Computed properties of CrPt2In (P4/mmm)

This crystal was derived from CrPt2Ga (P4/mmm) by replacing Ga by In.

Our DFT code relaxed the cell in r2SCAN, with our DFT code's soft PAW datasets, plane waves to 500 eV, Gaussian smearing of 0.1 eV. A copy was also relaxed with the hybrid HSE06 (our DFT code), PBEsol (our DFT code) and the machine-learned potential PET-OMat-S.

Computing times, on virtual CPUs of a shared AMD EPYC server
Method | k-points | One run
r2SCAN (our DFT code) | 9×9×9 | 2.6 min on 1 CPU
r2SCAN (VASP) | 9×9×9 | not given
PBEsol (our DFT code) | 9×9×9 | 92 s on 1 CPU
r2SCAN+SOC (VASP) | 9×9×9 | not given
v2-sregTM (VASP) | 9×9×9 | not given
MS2 (VASP) | 9×9×9 | not given
HSE06 (our DFT code) | 9×9×9 | 64 s on 16 CPUs
PET-OMat-S | n/a | under 1 s on 1 CPU
PBEsol+DMFT (w2dynamics) | 16×14×14 | not given
One run is the wall time to compute the 8-atom cell from scratch, at fixed geometry with those k-points, plus any analysis of its bands, orbitals and charges, which differs between methods. DMFT's k-points and times are for primitive cells, which can have fewer atoms, and one run covers its bands and all the iterations of its loop.

Bulk CrPt2In was computed with one antiparallel order, which can lower its symmetry. At its relaxed geometry under PBEsol, the parallel order ends about 45 meV per magnetic atom higher, and no other order was tried.

Tetragonal, P4/mmm (No. 123), with a = 4.123 Å, c = 3.828 Å
Cr 1a (0, 0, 0)
In 1c (1/2, 1/2, 0)
Pt 2e (0, 1/2, 1/2)

Property | r2SCAN | HSE06 | PBEsol | PET-OMat-S
Formation energy (eV/atom) | −0.465 | −0.585 | −0.251 | −0.287
Volume per atom (Å³) | 16.26 | 16.31 | 15.85 | 16.49
Bulk modulus (GPa) | 174 | n/a | 184 | 143
Shear modulus (GPa) | 71 | n/a | 78 | 63
Debye temperature from elasticity (K) | 295 | n/a | 306 | 277

It has no band gap in r2SCAN. It has none in HSE06 either. Dynamical mean-field theory (PBEsol+DMFT in w2dynamics; U = 4.5 eV and J = 0.7 eV on Cr d) describes the paramagnet at 600 K. Such results depend on U and J. The paramagnet is a bad metal, in which d electrons of Cr scatter too strongly to form quasiparticles, so it has no mass enhancement. It has unscreened d moments of up to 4.2 μB.

At 0 K, PBEsol finds no imaginary vibration at the zone centre.